Relaxed structures: SiGe

In SiGe, every Ge atom was replaced by C or Sn. Each began in the structure of SiGe, and the atoms and the lattice relaxed within its symmetry.

SiGe (P3m1), relaxed in r2SCAN (VASP):
{"group": "P3m1", "cell": {"a": 3.905, "c": 12.903}, "sites": [["Ge", "1a", 0, 0, 0.0306], ["Ge", "1c", "2/3", "1/3", 0.2801], ["Ge", "1c", "2/3", "1/3", 0.4714], ["Ge", "1c", "2/3", "1/3", 0.7808], ["Si", "1a", 0, 0, 0.2178], ["Si", "1a", 0, 0, 0.5342], ["Si", "1a", 0, 0, 0.7174], ["Si", "1c", "2/3", "1/3", 0.9677]]}

SiGe (P3m1), relaxed in WC (GPAW):
{"group": "P3m1", "cell": {"a": 3.913, "c": 12.914}, "sites": [["Ge", "1a", 0, 0, 0.0306], ["Ge", "1c", "2/3", "1/3", 0.2803], ["Ge", "1c", "2/3", "1/3", 0.4715], ["Ge", "1c", "2/3", "1/3", 0.7806], ["Si", "1a", 0, 0, 0.2178], ["Si", "1a", 0, 0, 0.5343], ["Si", "1a", 0, 0, 0.7172], ["Si", "1c", "2/3", "1/3", 0.9677]]}

SiC (P3m1), relaxed in r2SCAN (VASP):
{"group": "P3m1", "cell": {"a": 3.073, "c": 10.41}, "sites": [["C", "1a", 0, 0, 0.0388], ["C", "1c", "2/3", "1/3", 0.2835], ["C", "1c", "2/3", "1/3", 0.4413], ["C", "1c", "2/3", "1/3", 0.7963], ["Si", "1a", 0, 0, 0.2205], ["Si", "1a", 0, 0, 0.506], ["Si", "1a", 0, 0, 0.7352], ["Si", "1c", "2/3", "1/3", 0.9784]]}

SiC (P3m1), relaxed in WC (GPAW):
{"group": "P3m1", "cell": {"a": 3.077, "c": 10.423}, "sites": [["C", "1a", 0, 0, 0.039], ["C", "1c", "2/3", "1/3", 0.2847], ["C", "1c", "2/3", "1/3", 0.4401], ["C", "1c", "2/3", "1/3", 0.7962], ["Si", "1a", 0, 0, 0.2208], ["Si", "1a", 0, 0, 0.5059], ["Si", "1a", 0, 0, 0.7348], ["Si", "1c", "2/3", "1/3", 0.9784]]}
